Relaxed structures: MgZnS2

Biaxial strain was applied to MgZnS2 in the (001) plane. Positive strain is tensile. Indices refer to the conventional cell of the ordered crystal (Cm). On the hexagonal axes of the simpler crystal in which Mg and Zn aren't told apart, (001) is of the type {0001}. The atoms and the rest of the lattice relaxed, so that the only stress is the imposed one.

MgZnS2 (Cm), relaxed in PBE (VASP):
{"group": "Cm", "cell": {"a": 6.839, "b": 11.844, "c": 6.406, "beta": 90.0}, "sites": [["Mg", "2a", 0.3367, 0, 0.4988], ["Mg", "4b", 0.1647, 0.1683, 0.998], ["S", "2a", 0.1777, 0.5, 0.3696], ["S", "2a", 0.3428, 0, 0.8831], ["S", "4b", 0.1616, 0.1719, 0.3832], ["S", "4b", 0.3281, 0.3384, 0.8687], ["Zn", "2a", 0.1699, 0.5, 0.9993], ["Zn", "4b", 0.332, 0.335, 0.4996]]}

MgZnS2 (Cm), -1.2% biaxial strain in the (001) plane, relaxed in r2SCAN (VASP):
{"group": "Cm", "cell": {"a": 6.697, "b": 11.597, "c": 6.41, "beta": 90.01}, "sites": [["Mg", "2a", 0.1635, 0.5, 0.4987], ["Mg", "4b", 0.3352, 0.3316, 0.9993], ["S", "2a", 0.1566, 0.5, 0.1186], ["S", "2a", 0.3223, 0, 0.633], ["S", "4b", 0.1718, 0.1615, 0.1342], ["S", "4b", 0.3388, 0.3279, 0.6183], ["Zn", "2a", 0.3291, 0, 0.9987], ["Zn", "4b", 0.1684, 0.1647, 0.4987]]}

MgZnS2 (Cm), -1.2% biaxial strain in the (001) plane, relaxed in PBEsol (Quantum ESPRESSO):
{"group": "Cm", "cell": {"a": 6.674, "b": 11.559, "c": 6.386, "beta": 90.01}, "sites": [["Mg", "2a", 0.3374, 0, 0.5012], ["Mg", "4b", 0.1642, 0.1687, 0.0009], ["S", "2a", 0.1798, 0.5, 0.3659], ["S", "2a", 0.3445, 0, 0.8826], ["S", "4b", 0.1605, 0.1729, 0.3831], ["S", "4b", 0.3273, 0.3392, 0.8645], ["Zn", "2a", 0.171, 0.5, 0.0013], ["Zn", "4b", 0.3316, 0.3354, 0.5011]]}

MgZnS2 (Cm), -1.2% biaxial strain in the (001) plane, relaxed in PBE (VASP):
{"group": "Cm", "cell": {"a": 6.757, "b": 11.702, "c": 6.465, "beta": 90.01}, "sites": [["Mg", "2a", 0.1634, 0.5, 0.4983], ["Mg", "4b", 0.3353, 0.3317, 0.9993], ["S", "2a", 0.1573, 0.5, 0.1185], ["S", "2a", 0.3228, 0, 0.6328], ["S", "4b", 0.1716, 0.1619, 0.1337], ["S", "4b", 0.3384, 0.3283, 0.6185], ["Zn", "2a", 0.3295, 0, 0.9994], ["Zn", "4b", 0.1683, 0.1649, 0.499]]}

MgZnS2 (Cm), +1.2% biaxial strain in the (001) plane, relaxed in r2SCAN (VASP):
{"group": "Cm", "cell": {"a": 6.859, "b": 11.879, "c": 6.293, "beta": 90.01}, "sites": [["Mg", "2a", 0.1628, 0.5, 0.4952], ["Mg", "4b", 0.3356, 0.3317, 0.9951], ["S", "2a", 0.1567, 0.5, 0.8848], ["S", "2a", 0.3206, 0, 0.3719], ["S", "4b", 0.1728, 0.1611, 0.8709], ["S", "4b", 0.3386, 0.3277, 0.3851], ["Zn", "2a", 0.331, 0, 0.9988], ["Zn", "4b", 0.1675, 0.1653, 0.4985]]}

MgZnS2 (Cm), +1.2% biaxial strain in the (001) plane, relaxed in PBEsol (Quantum ESPRESSO):
{"group": "Cm", "cell": {"a": 6.836, "b": 11.84, "c": 6.252, "beta": 90.0}, "sites": [["Mg", "2a", 0.3371, 0, 0.4943], ["Mg", "4b", 0.1644, 0.1685, 0.9947], ["S", "2a", 0.1808, 0.5, 0.3713], ["S", "2a", 0.3453, 0, 0.8865], ["S", "4b", 0.1601, 0.1733, 0.387], ["S", "4b", 0.3267, 0.3397, 0.8701], ["Zn", "2a", 0.1705, 0.5, 0.9986], ["Zn", "4b", 0.3318, 0.3352, 0.4979]]}

MgZnS2 (Cm), +1.2% biaxial strain in the (001) plane, relaxed in PBE (VASP):
{"group": "Cm", "cell": {"a": 6.921, "b": 11.986, "c": 6.346, "beta": 90.0}, "sites": [["Mg", "2a", 0.3366, 0, 0.5041], ["Mg", "4b", 0.1647, 0.1682, 0.0046], ["S", "2a", 0.1781, 0.5, 0.6282], ["S", "2a", 0.343, 0, 0.115], ["S", "4b", 0.1615, 0.172, 0.615], ["S", "4b", 0.3279, 0.3386, 0.1289], ["Zn", "2a", 0.1697, 0.5, 0.002], ["Zn", "4b", 0.3321, 0.3349, 0.5019]]}

MgZnS2 (Cm), +2.4% biaxial strain in the (001) plane, relaxed in r2SCAN (VASP):
{"group": "Cm", "cell": {"a": 6.941, "b": 12.02, "c": 6.233, "beta": 90.01}, "sites": [["Mg", "2a", 0.3374, 0, 0.5075], ["Mg", "4b", 0.1643, 0.1683, 0.0076], ["S", "2a", 0.1799, 0.5, 0.6259], ["S", "2a", 0.3434, 0, 0.1132], ["S", "4b", 0.1615, 0.1724, 0.613], ["S", "4b", 0.327, 0.3391, 0.1267], ["Zn", "2a", 0.1686, 0.5, 0.0027], ["Zn", "4b", 0.3327, 0.3345, 0.503]]}

MgZnS2 (Cm), +2.4% biaxial strain in the (001) plane, relaxed in PBEsol (Quantum ESPRESSO):
{"group": "Cm", "cell": {"a": 6.917, "b": 11.98, "c": 6.185, "beta": 90.0}, "sites": [["Mg", "2a", 0.337, 0, 0.5092], ["Mg", "4b", 0.1645, 0.1684, 0.0086], ["S", "2a", 0.1812, 0.5, 0.626], ["S", "2a", 0.3457, 0, 0.1114], ["S", "4b", 0.16, 0.1735, 0.611], ["S", "4b", 0.3265, 0.3399, 0.1271], ["Zn", "2a", 0.1703, 0.5, 0.0028], ["Zn", "4b", 0.3319, 0.3351, 0.5037]]}

MgZnS2 (Cm), +2.4% biaxial strain in the (001) plane, relaxed in PBE (VASP):
{"group": "Cm", "cell": {"a": 7.003, "b": 12.129, "c": 6.286, "beta": 90.0}, "sites": [["Mg", "2a", 0.1634, 0.5, 0.507], ["Mg", "4b", 0.3352, 0.3318, 0.0074], ["S", "2a", 0.1567, 0.5, 0.1132], ["S", "2a", 0.3216, 0, 0.626], ["S", "4b", 0.1723, 0.1613, 0.1265], ["S", "4b", 0.3386, 0.3279, 0.6133], ["Zn", "2a", 0.3303, 0, 0.0032], ["Zn", "4b", 0.1678, 0.1651, 0.5032]]}

MgZnS2 (Cm), +2.4% biaxial strain in the (001) plane, other dimensions held, relaxed in r2SCAN (VASP):
{"group": "Cm", "cell": {"a": 6.941, "b": 12.02, "c": 6.351, "beta": 90.01}, "sites": [["Mg", "2a", 0.1622, 0.5, 0.5043], ["Mg", "4b", 0.336, 0.3316, 0.005], ["S", "2a", 0.157, 0.5, 0.1148], ["S", "2a", 0.3201, 0, 0.6283], ["S", "4b", 0.1731, 0.161, 0.1292], ["S", "4b", 0.3383, 0.3277, 0.6147], ["Zn", "2a", 0.3317, 0, 0.0018], ["Zn", "4b", 0.1672, 0.1657, 0.5016]]}

MgZnS2 (Cm), +2.4% biaxial strain in the (001) plane, other dimensions held, relaxed in PBEsol (Quantum ESPRESSO):
{"group": "Cm", "cell": {"a": 6.917, "b": 11.98, "c": 6.319, "beta": 90.0}, "sites": [["Mg", "2a", 0.1627, 0.5, 0.505], ["Mg", "4b", 0.3355, 0.3314, 0.0053], ["S", "2a", 0.1544, 0.5, 0.1132], ["S", "2a", 0.3189, 0, 0.6292], ["S", "4b", 0.1733, 0.1602, 0.1302], ["S", "4b", 0.3401, 0.3266, 0.6129], ["Zn", "2a", 0.3293, 0, 0.0019], ["Zn", "4b", 0.1684, 0.1648, 0.502]]}

MgZnS2 (Cm), +2.4% biaxial strain in the (001) plane, other dimensions held, relaxed in PBE (VASP):
{"group": "Cm", "cell": {"a": 7.003, "b": 12.129, "c": 6.406, "beta": 90.0}, "sites": [["Mg", "2a", 0.3367, 0, 0.5038], ["Mg", "4b", 0.1647, 0.1682, 0.0047], ["S", "2a", 0.1782, 0.5, 0.6284], ["S", "2a", 0.3432, 0, 0.1148], ["S", "4b", 0.1615, 0.172, 0.6149], ["S", "4b", 0.3278, 0.3386, 0.1289], ["Zn", "2a", 0.1699, 0.5, 0.0024], ["Zn", "4b", 0.3321, 0.335, 0.5017]]}
